Relaxed structures: TiIr2RhAl4

In TiIr2RhAl4, one Al atom in 16 (8-fold site) was replaced by Ga, Ge or In. All runs used one cell of 32 atoms, in which the atoms and the lattice relaxed.

TiIr2RhAl4 (R-3m), spin-polarized, not the ground state, relaxed in r2SCAN+D3(BJ):
{"group": "R-3m", "cell": {"a": 4.267, "c": 20.875}, "sites": [["Al", "6c", 0, 0, 0.1286], ["Al", "6c", 0, 0, 0.3791], ["Ir", "6c", 0, 0, 0.2525], ["Rh", "3b", 0, 0, 0.5], ["Ti", "3a", 0, 0, 0]]}

Ga substituting for Al (8-fold site) in TiIr2RhAl4 (R-3m), 1 in 16, spin-polarized, not the ground state, relaxed in r2SCAN:
{"group": "R3m", "cell": {"a": 8.574, "c": 21.001}, "sites": [["Al", "3a", 0, 0, 0.3707], ["Al", "3a", 0, 0, 0.6282], ["Al", "3a", 0, 0, 0.8785], ["Al", "9b", 0.0001, 0.5, 0.6287], ["Al", "9b", 0.0008, 0.5004, 0.3709], ["Al", "9b", 0.1677, 0.3354, 0.4546], ["Al", "9b", 0.168, 0.3361, 0.2135], ["Ga", "3a", 0, 0, 0.1204], ["Ir", "3a", 0, 0, 0.248], ["Ir", "3a", 0, 0, 0.7522], ["Ir", "9b", 0.1672, 0.3343, 0.581], ["Ir", "9b", 0.1677, 0.3353, 0.0862], ["Rh", "3a", 0, 0, 0.9994], ["Rh", "9b", 0.167, 0.334, 0.3335], ["Ti", "3a", 0, 0, 0.4987], ["Ti", "9b", 0.1692, 0.3383, 0.8329]]}

Ga substituting for Al (8-fold site) in TiIr2RhAl4 (R-3m), 1 in 16, spin-polarized, not the ground state, relaxed in PBEsol (doubtful):
{"group": "R3m", "cell": {"a": 8.54, "c": 21.016}, "sites": [["Al", "3a", 0, 0, 0.1219], ["Al", "3a", 0, 0, 0.3716], ["Al", "3a", 0, 0, 0.6301], ["Al", "9b", 0.0025, 0.5013, 0.8788], ["Al", "9b", 0.0044, 0.5022, 0.1195], ["Al", "9b", 0.1667, 0.3335, 0.704], ["Al", "9b", 0.1668, 0.3337, 0.9627], ["Ga", "3a", 0, 0, 0.8806], ["Ir", "3a", 0, 0, 0.2468], ["Ir", "3a", 0, 0, 0.7539], ["Ir", "9b", 0.0009, 0.5004, 0.7532], ["Ir", "9b", 0.003, 0.5015, 0.246], ["Rh", "3a", 0, 0, 0.0012], ["Rh", "9b", 0.001, 0.5005, 0.9997], ["Ti", "3a", 0, 0, 0.5021], ["Ti", "9b", 0.0074, 0.5037, 0.5001]]}

Ga substituting for Al (8-fold site) in TiIr2RhAl4 (R-3m), 1 in 16, spin-polarized, not the ground state, relaxed in r2SCAN+D3(BJ):
{"group": "R3m", "cell": {"a": 8.533, "c": 20.894}, "sites": [["Al", "3a", 0, 0, 0.1217], ["Al", "3a", 0, 0, 0.372], ["Al", "3a", 0, 0, 0.6291], ["Al", "9b", 0.0023, 0.5011, 0.8785], ["Al", "9b", 0.0027, 0.5014, 0.12], ["Al", "9b", 0.1667, 0.3334, 0.7047], ["Al", "9b", 0.167, 0.334, 0.9623], ["Ga", "3a", 0, 0, 0.8794], ["Ir", "3a", 0, 0, 0.248], ["Ir", "3a", 0, 0, 0.7518], ["Ir", "9b", 0.0011, 0.5005, 0.7523], ["Ir", "9b", 0.0022, 0.5011, 0.2473], ["Rh", "3a", 0, 0, 0.0007], ["Rh", "9b", 0.0007, 0.5003, 0.9998], ["Ti", "3a", 0, 0, 0.5015], ["Ti", "9b", 0.005, 0.5025, 0.5004]]}

Ge substituting for Al (8-fold site) in TiIr2RhAl4 (R-3m), 1 in 16, spin-polarized, not the ground state, relaxed in r2SCAN:
{"group": "R3m", "cell": {"a": 8.51, "c": 21.617}, "sites": [["Al", "3a", 0, 0, 0.1311], ["Al", "3a", 0, 0, 0.3739], ["Al", "3a", 0, 0, 0.6296], ["Al", "9b", 0.0019, 0.5009, 0.3708], ["Al", "9b", 0.0037, 0.5019, 0.6309], ["Al", "9b", 0.0094, 0.5047, 0.1126], ["Al", "9b", 0.0187, 0.5094, 0.8743], ["Ge", "3a", 0, 0, 0.9047], ["Ir", "3a", 0, 0, 0.2502], ["Ir", "3a", 0, 0, 0.7423], ["Ir", "9b", 0.0235, 0.5117, 0.2413], ["Ir", "9b", 0.1668, 0.3336, 0.0864], ["Rh", "3a", 0, 0, 0.0157], ["Rh", "9b", 0.0038, 0.5019, 0.9962], ["Ti", "3a", 0, 0, 0.5089], ["Ti", "9b", 0.0543, 0.5271, 0.5022]]}

Ge substituting for Al (8-fold site) in TiIr2RhAl4 (R-3m), 1 in 16, spin-polarized, not the ground state, relaxed in PBEsol:
{"group": "R3m", "cell": {"a": 8.493, "c": 21.541}, "sites": [["Al", "3a", 0, 0, 0.3707], ["Al", "3a", 0, 0, 0.6259], ["Al", "3a", 0, 0, 0.8682], ["Al", "9b", 0.1678, 0.3355, 0.9629], ["Al", "9b", 0.1686, 0.3371, 0.7024], ["Al", "9b", 0.1726, 0.3452, 0.2204], ["Al", "9b", 0.1757, 0.3514, 0.4594], ["Ge", "3a", 0, 0, 0.0948], ["Ir", "3a", 0, 0, 0.2569], ["Ir", "3a", 0, 0, 0.7497], ["Ir", "9b", 0.1675, 0.335, 0.58], ["Ir", "9b", 0.1772, 0.3544, 0.0928], ["Rh", "3a", 0, 0, 0.9834], ["Rh", "9b", 0.1681, 0.3363, 0.3374], ["Ti", "3a", 0, 0, 0.4911], ["Ti", "9b", 0.1958, 0.3916, 0.8312]]}

Ge substituting for Al (8-fold site) in TiIr2RhAl4 (R-3m), 1 in 16, spin-polarized, not the ground state, relaxed in r2SCAN+D3(BJ):
{"group": "R3m", "cell": {"a": 8.47, "c": 21.462}, "sites": [["Al", "3a", 0, 0, 0.1303], ["Al", "3a", 0, 0, 0.3739], ["Al", "3a", 0, 0, 0.6296], ["Al", "9b", 0.0017, 0.5009, 0.3708], ["Al", "9b", 0.0026, 0.5013, 0.6304], ["Al", "9b", 0.0076, 0.5038, 0.1135], ["Al", "9b", 0.0176, 0.5088, 0.8747], ["Ge", "3a", 0, 0, 0.9017], ["Ir", "3a", 0, 0, 0.2502], ["Ir", "3a", 0, 0, 0.7424], ["Ir", "9b", 0.0215, 0.5107, 0.2427], ["Ir", "9b", 0.1667, 0.3334, 0.0862], ["Rh", "3a", 0, 0, 0.0134], ["Rh", "9b", 0.004, 0.502, 0.9967], ["Ti", "3a", 0, 0, 0.5083], ["Ti", "9b", 0.0479, 0.5239, 0.5017]]}

In substituting for Al (8-fold site) in TiIr2RhAl4 (R-3m), 1 in 16, spin-polarized, not the ground state, relaxed in r2SCAN:
{"group": "R3m", "cell": {"a": 8.593, "c": 21.24}, "sites": [["Al", "3a", 0, 0, 0.3699], ["Al", "3a", 0, 0, 0.631], ["Al", "3a", 0, 0, 0.8822], ["Al", "9b", 0.0005, 0.5002, 0.6285], ["Al", "9b", 0.0011, 0.5006, 0.1204], ["Al", "9b", 0.0015, 0.5008, 0.3706], ["Al", "9b", 0.1671, 0.3343, 0.213], ["In", "3a", 0, 0, 0.1222], ["Ir", "3a", 0, 0, 0.2511], ["Ir", "3a", 0, 0, 0.7532], ["Ir", "9b", 0.0024, 0.5012, 0.2483], ["Ir", "9b", 0.1725, 0.345, 0.0836], ["Rh", "3a", 0, 0, 0.9981], ["Rh", "9b", 0.1673, 0.3347, 0.333], ["Ti", "3a", 0, 0, 0.5001], ["Ti", "9b", 0.0061, 0.5031, 0.5001]]}

In substituting for Al (8-fold site) in TiIr2RhAl4 (R-3m), 1 in 16, spin-polarized, not the ground state, relaxed in PBEsol:
{"group": "R3m", "cell": {"a": 8.585, "c": 21.101}, "sites": [["Al", "3a", 0, 0, 0.1201], ["Al", "3a", 0, 0, 0.3708], ["Al", "3a", 0, 0, 0.6295], ["Al", "9b", 0, 0.5, 0.1199], ["Al", "9b", 0.0019, 0.501, 0.8795], ["Al", "9b", 0.1667, 0.3334, 0.704], ["Al", "9b", 0.1673, 0.3347, 0.9632], ["In", "3a", 0, 0, 0.8783], ["Ir", "3a", 0, 0, 0.2467], ["Ir", "3a", 0, 0, 0.7491], ["Ir", "9b", 0.0136, 0.5068, 0.247], ["Ir", "9b", 0.1679, 0.3358, 0.0871], ["Rh", "3a", 0, 0, 0.003], ["Rh", "9b", 0.0017, 0.5008, 0.0001], ["Ti", "3a", 0, 0, 0.501], ["Ti", "9b", 0.1689, 0.3379, 0.8329]]}

In substituting for Al (8-fold site) in TiIr2RhAl4 (R-3m), 1 in 16, spin-polarized, not the ground state, relaxed in r2SCAN+D3(BJ):
{"group": "R3m", "cell": {"a": 8.551, "c": 21.125}, "sites": [["Al", "3a", 0, 0, 0.1182], ["Al", "3a", 0, 0, 0.3693], ["Al", "3a", 0, 0, 0.63], ["Al", "9b", 0.0009, 0.5004, 0.1206], ["Al", "9b", 0.1669, 0.3338, 0.705], ["Al", "9b", 0.1671, 0.3342, 0.2127], ["Al", "9b", 0.1674, 0.3348, 0.9626], ["In", "3a", 0, 0, 0.8777], ["Ir", "3a", 0, 0, 0.2468], ["Ir", "3a", 0, 0, 0.7489], ["Ir", "9b", 0.0117, 0.5058, 0.2497], ["Ir", "9b", 0.1679, 0.3357, 0.085], ["Rh", "3a", 0, 0, 0.002], ["Rh", "9b", 0.0014, 0.5007, 0.0003], ["Ti", "3a", 0, 0, 0.5], ["Ti", "9b", 0.1697, 0.3393, 0.8332]]}
